Relaxed structures: BeAg2SnSe4

In BeAg2SnSe4, a fraction x of the Se atoms was replaced by Te. Every composition used one cell of 8 atoms with 4 of these sites, and the atoms and the lattice relaxed.

BeAg2SnSe4 (I-4), relaxed in SOGGA (VASP):
{"group": "I-4", "cell": {"a": 5.87, "c": 10.925}, "sites": [["Ag", "2a", 0, 0, 0], ["Ag", "2d", 0, 0.5, 0.75], ["Be", "2b", 0, 0, 0.5], ["Se", "8g", 0.222, 0.2252, 0.3882], ["Sn", "2c", 0, 0.5, 0.25]]}

BeAg2SnSe4 (I-4), relaxed in r2SCAN+D3(BJ) (our DFT code):
{"group": "I-4", "cell": {"a": 5.961, "c": 10.833}, "sites": [["Ag", "2a", 0, 0, 0], ["Ag", "2d", 0, 0.5, 0.75], ["Be", "2b", 0, 0, 0.5], ["Se", "8g", 0.2156, 0.2269, 0.3874], ["Sn", "2c", 0, 0.5, 0.25]]}

BeAg2SnSe4 (I-4), relaxed in CAM-B3LYP (our DFT code):
{"group": "I-4", "cell": {"a": 6.02, "c": 11.013}, "sites": [["Ag", "2a", 0, 0, 0], ["Ag", "2d", 0, 0.5, 0.75], ["Be", "2b", 0, 0, 0.5], ["Se", "8g", 0.2096, 0.2296, 0.3859], ["Sn", "2c", 0, 0.5, 0.25]]}

BeAg2SnTeSe3 (P1), relaxed in PBEsol (our DFT code):
8
Lattice="-2.9567 2.9634 5.5736 3.0844 -2.9722 5.648 2.9518 2.9673 -5.5784" pbc="T T T"
Se 1.685 1.63 -1.23
Ag 0.046 5.859 -0.052
Te 4.37 1.607 1.297
Sn 0.094 3.003 2.823
Ag 3.023 -0.102 2.944
Se 1.374 1.354 4.359
Be -0.021 0.085 5.539
Se -1.274 1.366 6.854

BeAg2SnTeSe3 (P1), relaxed in r2SCAN (our DFT code):
8
Lattice="-2.9995 3.0046 5.5471 3.156 -3.0176 5.6377 2.9977 3.0158 -5.5542" pbc="T T T"
Se 1.76 1.65 -1.229
Ag 0.045 5.948 -0.056
Se 1.698 4.366 1.283
Sn 0.1 3.045 2.811
Ag 3.093 -0.114 2.946
Se 1.372 1.391 4.331
Be -0.005 0.087 5.518
Te 1.474 -1.352 6.872

BeAg2SnTeSe3 (P1), relaxed in SOGGA (VASP):
8
Lattice="-2.9443 2.9523 5.5449 3.0776 -2.959 5.621 2.9398 2.9544 -5.5486" pbc="T T T"
Se 1.68 1.62 -1.217
Ag 0.037 5.838 -0.056
Te 4.353 1.6 1.297
Sn 0.099 2.992 2.808
Ag 3.02 -0.114 2.936
Se 1.38 1.347 4.334
Be -0.017 0.09 5.514
Se -1.269 1.373 6.816

BeAg2SnTeSe3 (P1), relaxed in r2SCAN+D3(BJ) (our DFT code):
8
Lattice="-2.9833 2.9861 5.504 3.1418 -2.998 5.5948 2.9811 2.9958 -5.5104" pbc="T T T"
Se 1.751 1.641 -1.213
Ag 0.041 5.91 -0.065
Te 4.444 1.65 1.309
Sn 0.101 3.027 2.787
Ag 3.08 -0.122 2.932
Se 1.37 1.379 4.298
Be -0.002 0.09 5.48
Se -1.29 1.352 6.781

BeAg2SnTe2Se2 (C2), relaxed in PBEsol (our DFT code):
{"group": "C2", "cell": {"a": 8.597, "b": 11.455, "c": 5.993, "beta": 134.13}, "sites": [["Ag", "2a", 0, 0.0079, 0], ["Ag", "2b", 0, 0.2332, 0.5], ["Be", "2a", 0, 0.5128, 0], ["Se", "4c", 0.217, 0.6122, 0.9884], ["Sn", "2b", 0, 0.7458, 0.5], ["Te", "4c", 0.2207, 0.388, 0.4572]]}

BeAg2SnTe2Se2 (C2), relaxed in r2SCAN (our DFT code):
{"group": "C2", "cell": {"a": 8.751, "b": 11.432, "c": 6.078, "beta": 133.97}, "sites": [["Ag", "2a", 0, 0.9922, 0], ["Ag", "2b", 0, 0.7671, 0.5], ["Be", "2a", 0, 0.4867, 0], ["Se", "4c", 0.2099, 0.3868, 0.4402], ["Sn", "2b", 0, 0.2541, 0.5], ["Te", "4c", 0.2234, 0.6131, 0.9914]]}

BeAg2SnTe2Se2 (C2), relaxed in SOGGA (VASP):
{"group": "C2", "cell": {"a": 8.564, "b": 11.399, "c": 5.966, "beta": 134.1}, "sites": [["Ag", "2a", 0, 0.0087, 0], ["Ag", "2b", 0, 0.2325, 0.5], ["Be", "2a", 0, 0.5126, 0], ["Se", "4c", 0.2176, 0.6121, 0.9886], ["Sn", "2b", 0, 0.7461, 0.5], ["Te", "4c", 0.2205, 0.388, 0.4584]]}

BeAg2SnTe2Se2 (C2), relaxed in r2SCAN+D3(BJ) (our DFT code):
{"group": "C2", "cell": {"a": 8.697, "b": 11.347, "c": 6.035, "beta": 133.91}, "sites": [["Ag", "2a", 0, 0.9907, 0], ["Ag", "2b", 0, 0.7683, 0.5], ["Be", "2a", 0, 0.4872, 0], ["Se", "4c", 0.2102, 0.3871, 0.4402], ["Sn", "2b", 0, 0.2537, 0.5], ["Te", "4c", 0.2229, 0.613, 0.9896]]}

BeAg2SnTe2Se2 (C2), relaxed in CAM-B3LYP (our DFT code):
{"group": "C2", "cell": {"a": 8.799, "b": 11.503, "c": 6.126, "beta": 134.03}, "sites": [["Ag", "2a", 0, 0.9959, 0], ["Ag", "2b", 0, 0.7628, 0.5], ["Be", "2a", 0, 0.4863, 0], ["Se", "4c", 0.205, 0.3855, 0.4372], ["Sn", "2b", 0, 0.2552, 0.5], ["Te", "4c", 0.2265, 0.6144, 0.002]]}

BeAg2SnTe3Se (P1), relaxed in PBEsol (our DFT code):
8
Lattice="-3.012 3.097 5.8437 3.114 -3.0967 5.8991 3.0135 3.0983 -5.8435" pbc="T T T"
Te 1.618 1.715 -1.291
Ag 0.045 6.121 0.043
Be 2.969 3.192 0.103
Ag 3.062 -0.089 2.873
Sn 0.103 3.147 2.909
Te 1.479 1.38 4.559
Te 1.452 -1.387 7.193
Se -1.33 1.411 7.181

BeAg2SnTe3Se (P1), relaxed in SOGGA (VASP):
8
Lattice="-2.9979 3.0854 5.8151 3.1027 -3.085 5.8718 2.9993 3.0865 -5.8149" pbc="T T T"
Te 1.605 1.705 -1.28
Ag 0.037 6.096 0.046
Be 2.954 3.182 0.102
Ag 3.058 -0.093 2.857
Sn 0.107 3.137 2.896
Te 1.481 1.37 4.535
Se -1.324 1.416 7.145
Te 1.448 -1.38 7.159

BeAg2SnTe3Se (P1), relaxed in r2SCAN+D3(BJ) (our DFT code):
8
Lattice="-3.0334 3.1318 5.8037 3.1478 -3.1359 5.867 3.0329 3.1355 -5.8059" pbc="T T T"
Te 1.657 1.729 -1.293
Ag 0.046 6.197 0.046
Se 1.686 4.522 1.336
Ag 3.09 -0.096 2.854
Sn 0.103 3.178 2.891
Te 1.474 1.413 4.523
Be -0.036 0.093 5.91
Te 1.479 -1.377 7.162

BeAg2SnTe4 (I-4), relaxed in SOGGA (VASP):
{"group": "I-4", "cell": {"a": 6.222, "c": 11.957}, "sites": [["Ag", "2a", 0, 0, 0], ["Ag", "2d", 0, 0.5, 0.75], ["Be", "2b", 0, 0, 0.5], ["Sn", "2c", 0, 0.5, 0.25], ["Te", "8g", 0.2253, 0.7661, 0.6122]]}

BeAg2SnTe4 (I-4), relaxed in r2SCAN+D3(BJ) (our DFT code):
{"group": "I-4", "cell": {"a": 6.307, "c": 11.961}, "sites": [["Ag", "2a", 0, 0, 0], ["Ag", "2d", 0, 0.5, 0.75], ["Be", "2b", 0, 0, 0.5], ["Sn", "2c", 0, 0.5, 0.25], ["Te", "8g", 0.227, 0.7712, 0.613]]}

BeAg2SnTe4 (I-4), relaxed in CAM-B3LYP (our DFT code):
{"group": "I-4", "cell": {"a": 6.384, "c": 12.086}, "sites": [["Ag", "2a", 0, 0, 0], ["Ag", "2d", 0, 0.5, 0.75], ["Be", "2b", 0, 0, 0.5], ["Sn", "2c", 0, 0.5, 0.25], ["Te", "8g", 0.2224, 0.23, 0.3854]]}
